Relaxed structures: GeS

In GeS, every S atom was replaced by O, Se or Te. Each began in the structure of GeS, and the atoms and the lattice relaxed within its symmetry.

GeS (P4/nmm), relaxed in rVV10 (our DFT code):
{"group": "P4/nmm", "origin": 2, "cell": {"a": 3.916, "c": 5.604}, "sites": [["Ge", "2c", 0.25, 0.25, 0.7228], ["S", "2c", 0.25, 0.25, 0.2728]]}

GeS (P4/nmm), relaxed in LDA (GPAW):
{"group": "P4/nmm", "origin": 2, "cell": {"a": 3.742, "c": 5.292}, "sites": [["Ge", "2c", 0.25, 0.25, 0.744], ["S", "2c", 0.25, 0.25, 0.2543]]}

GeS (P4/nmm), relaxed in optB88-vdW (CP2K):
{"group": "P4/nmm", "origin": 2, "cell": {"a": 3.91, "c": 5.621}, "sites": [["Ge", "2c", 0.25, 0.25, 0.7207], ["S", "2c", 0.25, 0.25, 0.2768]]}

GeO (P4/nmm), unstable to distortion according to a learned potential, relaxed in rVV10 (our DFT code) (doubtful):
{"group": "P4/nmm", "origin": 2, "cell": {"a": 3.271, "c": 5.605}, "sites": [["Ge", "2c", 0.25, 0.25, 0.716], ["O", "2c", 0.25, 0.25, 0.3705]]}

GeO (P4/nmm), unstable to distortion according to a learned potential, relaxed in LDA (GPAW):
{"group": "P4/nmm", "origin": 2, "cell": {"a": 3.113, "c": 5.459}, "sites": [["Ge", "2c", 0.25, 0.25, 0.7238], ["O", "2c", 0.25, 0.25, 0.3719]]}

GeO (P4/nmm), unstable to distortion according to a learned potential, relaxed in r2SCAN+rVV10 (our DFT code):
{"group": "P4/nmm", "origin": 2, "cell": {"a": 3.178, "c": 5.603}, "sites": [["Ge", "2c", 0.25, 0.25, 0.715], ["O", "2c", 0.25, 0.25, 0.3774]]}

GeO (P4/nmm), unstable to distortion according to a learned potential, relaxed in optB88-vdW (CP2K):
{"group": "P4/nmm", "origin": 2, "cell": {"a": 3.273, "c": 5.659}, "sites": [["Ge", "2c", 0.25, 0.25, 0.7129], ["O", "2c", 0.25, 0.25, 0.3733]]}

GeSe (started in Fm-3m), unstable to distortion according to a learned potential, relaxed in optB88-vdW (CP2K):
{"group": "I4/mmm", "cell": {"a": 4.049, "c": 5.726}, "sites": [["Ge", "2a", 0, 0, 0], ["Se", "2b", 0, 0, 0.5]]}

GeTe (started in Fm-3m), relaxed in optB88-vdW (CP2K):
{"group": "I4/mmm", "cell": {"a": 4.308, "c": 6.095}, "sites": [["Ge", "2a", 0, 0, 0], ["Te", "2b", 0, 0, 0.5]]}

GeSe (P4/nmm), held on the lattice of GeS, relaxed in rVV10 (our DFT code):
{"group": "P4/nmm", "origin": 2, "cell": {"a": 3.916, "c": 5.604}, "sites": [["Ge", "2c", 0.25, 0.25, 0.7507], ["Se", "2c", 0.25, 0.25, 0.2495]]}

GeSe (started in P4/nmm), held on the lattice of GeS, relaxed in LDA (GPAW):
{"group": "Fm-3m", "cell": {"a": 5.292}, "sites": [["Ge", "4a", 0, 0, 0], ["Se", "4b", 0, 0, 0.5]]}

GeSe (P4/nmm), held on the lattice of GeS, relaxed in r2SCAN+rVV10 (our DFT code):
{"group": "P4/nmm", "origin": 2, "cell": {"a": 3.838, "c": 5.609}, "sites": [["Ge", "2c", 0.25, 0.25, 0.7498], ["Se", "2c", 0.25, 0.25, 0.2503]]}
